VPt4Si5 (P3m1)

The starting structure is that of Pt2Si3 (P6_3/mmc), with 1/6 of the Si replaced by V in one ordered arrangement.

We optimised the atoms and lattice with plane-wave r2SCAN in our DFT code, keeping the symmetry. For comparison we relaxed it with the hybrid HSE06 (our DFT code), PBEsol (our DFT code) and the machine-learned potential PET-OMat-S.

Computing times, on virtual CPUs of a shared AMD EPYC server
Method | k-points | One run
r2SCAN (our DFT code) | 10×10×3 | 74 s on 1 CPU
r2SCAN (VASP) | 10×10×3 | not given
PBEsol (our DFT code) | 10×10×3 | 34 s on 1 CPU
r2SCAN+SOC (our DFT code) | 10×10×3 | 2.9 min on 1 CPU
SCAN+rVV10 (VASP) | 10×10×3 | not given
HSE06 (our DFT code) | 10×10×3 | 2.5 min on 8 CPUs
PET-OMat-S | n/a | under 1 s on 1 CPU
PBEsol+DMFT (w2dynamics) | 10×10×4 | not given
One run is the wall time to compute the 10-atom cell from scratch, at fixed geometry with those k-points, plus any analysis of its bands, orbitals and charges, which differs between methods. DMFT's k-points and times are for primitive cells, which can have fewer atoms, and one run covers its bands and all the iterations of its loop.

A machine-learned potential finds that this structure, once disturbed, distorts and gains at least 10 meV per atom. HSE06 tends to make a metal's bands too wide and its moments too large, so a GGA is often nearer to measurement. The density of states is a broadened average over interpolated bands, and can be 20% or more from the value at the Fermi level itself.

The crystal is trigonal (P3m1). Its primitive cell in extended XYZ format, in Å:
10
Lattice="-1.9663 3.4058 0 -1.9663 -3.4058 0 0 0 12.0246" pbc="T T T"
Si -1.966 1.135 0.798
Si -1.966 1.135 5.248
Si -1.966 -1.135 11.254
Si 0 0 3.059
Si 0 0 8.775
V -1.966 -1.135 6.863
Pt -1.966 -1.135 4.373
Pt -1.966 1.135 10.41
Pt -1.966 1.135 7.698
Pt -1.966 -1.135 1.643

At 0 K, PBEsol finds it unstable, with imaginary vibration at the zone centre (down to 29i cm⁻¹).

Property | Method and value
Formation energy (eV/atom) | r2SCAN gives −0.505, HSE06 gives −0.561, PBEsol gives −0.521, PET-OMat-S gives −0.478
Volume per atom (Å³) | r2SCAN gives 16.11, HSE06 gives 15.94, PBEsol gives 15.94, PET-OMat-S gives 16.40
Density of states at E_F (states/eV per atom) | r2SCAN gives 0.33, HSE06 gives 0.25, PBEsol gives 0.38
Highest phonon at Γ (cm⁻¹) | PBEsol gives 339, PET-OMat-S gives 322

It has no band gap in r2SCAN. It has none in HSE06 either. Dynamical mean-field theory (PBEsol+DMFT in w2dynamics; U = 4.9 eV and J = 0.64 eV on V d) describes the paramagnet at 600 K. Such results depend on U and J. The paramagnet is a Fermi liquid. It has a mass enhancement of 1.2 and no large unscreened d moment.